Crystal record: Cs2ZnSnI6 (P4/m)

Cs2ZnSnI6 was modelled from Cs2PbSnI6 (P4/m; itself made from CsSnI3 by substitution) by replacing Pb by Zn.

We optimised the atoms and lattice with plane-wave PBEsol in Quantum ESPRESSO, keeping the symmetry. We then ran the hybrid HSE06@PBE (GPAW) on the result. For comparison we relaxed it with the machine-learned potential PET-OMat-S.

Computing times, on virtual CPUs of a shared server
Method | k-points | One run
PBEsol (Quantum ESPRESSO) | 3×3×4 | 2.4 min on 8 CPUs
HSE06@PBE (GPAW) | 2×2×2 | not given
PET-OMat-S | n/a | under 1 s on 1 CPU
One run is the wall time to compute the 10-atom cell from scratch, at fixed geometry with those k-points, plus any analysis of its bands, orbitals and charges, which differs between methods.

A machine-learned potential finds that this structure, once disturbed, distorts and gains at least 59 meV per atom. Spin-orbit coupling is left out of the properties listed below, though the crystal holds I. The formation energy's elemental references include the I2 molecule.

The crystal is tetragonal (P4/m). Its primitive cell in fractional coordinates:
a, b, c = 8.12, 8.12, 6.176 Å; α, β, γ = 90°, 90°, 90°
Sn 0.5 0.5 0.5
I 0.8143 0.7144 0.5
I 0.7144 0.1857 0.5
I 0.5 0.5 0
I 0 0 0
I 0.1857 0.2856 0.5
I 0.2856 0.8143 0.5
Cs 0 0.5 0
Cs 0.5 0 0
Zn 0 0 0.5

Cs has 8 I at 3.85 to 4.06 Å; Zn has 6 I at 2.77 to 3.09 Å; Sn has 6 I at 3.09 Å.

Band gap (eV): PBEsol gives 0.48, HSE06@PBE gives 0.94
Formation energy (eV/atom): PBEsol gives −1.093, PET-OMat-S gives −1.034
Volume per atom (Å³): PBEsol gives 40.72, PET-OMat-S gives 44.02
Bulk modulus (GPa): PET-OMat-S gives 17

In PBEsol the gap is indirect; the valence edge is mainly I p and Sn s; the conduction edge is mainly Zn s, Sn p and I p.

At 0 K, PET-OMat-S finds it unstable, with imaginary vibration at the zone centre (down to 111i cm⁻¹).